Magnetic moments of Gd2IrGa3 (P63/mmc)

The starting structure is that of Eu2IrGa3 (P63/mmc), with Eu replaced by Gd.

Method
VASP relaxed the atoms and the lattice in PBE+U, with PBE PAW potentials (Ga_d, Gd, Ir), a 520 eV cutoff, Gaussian smearing of 0.1 eV, U = 6 eV on Gd f and 6×6×3 k-points along the computed cell's own vectors. The spins are collinear and spin–orbit coupling is left out, so no moment has an orbital part. An atom's moment is the part within a sphere round it, so the atoms' moments needn't add up to the cell's. In a test, a search of spin orders like the one below ended with antiparallel spins for three in four known antiferromagnets, and with parallel ones for seven in eight ferromagnets.

Computing times, on virtual CPUs of a shared Intel Xeon server
Method | k-points | Work | Runs | Total CPU time
PBE+U (VASP) | 6×6×3 | 1 cell of 12 atoms, relaxed | 5 | 27 h
A total includes any relaxation, mostly from another method's geometry, and further runs for band edges, spin states, other properties or references, whose cells and meshes can differ.

The PBE+U formation energy is against the pure elements, each relaxed by the same method, and has no fitted corrections. In a test on known compounds, such values lay typically 0.05 eV per atom from measured enthalpies, and over 0.18 in one case of ten. It doesn't show whether the crystal is stable against other compounds.

Results
Net spin moment of the 12-atom cell: PBE+U gives 29.21 μB
Formation energy: PBE+U gives −0.694 eV/atom
Volume: PBE+U gives 19.38 Å³ per atom

In PBE+U the state given has parallel spins, and no gap or one of under 0.1 eV. Its spins started with sizes of 7 μB on Gd. The crystal was first relaxed from a start with parallel spins, and two other patterns of signs were then tried at that geometry. The first state is the one given. The nearest other had antiparallel spins that cancel, and lay 20 meV per atom of Gd above it. An order that wasn't tried may lie lower. The relaxation kept the symmetry of the atoms and their starting spins. Any distortions of under 0.02 Å were then averaged out.

Structure
The crystal is hexagonal, P63/mmc (No. 194), with a = 5.571 Å, c = 8.653 Å. These and the sites are of the conventional cell, and the computed one has 12 atoms.

Element | Site | Position | Spin moment in PBE+U (μB)
Ga | 6h | 0.3295, 0.1647, 1/4 | −0.03
Gd | 4f | 1/3, 2/3, 0.0516 | 6.99
Ir | 2a | 0, 0, 0 | −0.10